Relaxed structures: Zr3Hf2O10

In Zr3Hf2O10 at 1.5 GPa, every O atom was replaced by S or Se. Each began in the structure of Zr3Hf2O10, and the atoms and the lattice relaxed at 1.5 GPa within its symmetry.

Zr3Hf2S10 (I4/mmm), at 1.5 GPa, relaxed in PBE (VASP):
{"group": "I4/mmm", "cell": {"a": 4.394, "c": 31.092}, "sites": [["Hf", "4e", 0, 0, 0.0998], ["S", "4d", 0, 0.5, 0.25], ["S", "8g", 0, 0.5, 0.0504], ["S", "8g", 0, 0.5, 0.1494], ["Zr", "2b", 0, 0, 0.5], ["Zr", "4e", 0, 0, 0.3002]]}

Zr3Hf2Se10 (I4/mmm), at 1.5 GPa, relaxed in PBE (VASP):
{"group": "I4/mmm", "cell": {"a": 4.629, "c": 32.715}, "sites": [["Hf", "4e", 0, 0, 0.0999], ["Se", "4d", 0, 0.5, 0.25], ["Se", "8g", 0, 0.5, 0.0504], ["Se", "8g", 0, 0.5, 0.1494], ["Zr", "2b", 0, 0, 0.5], ["Zr", "4e", 0, 0, 0.3001]]}
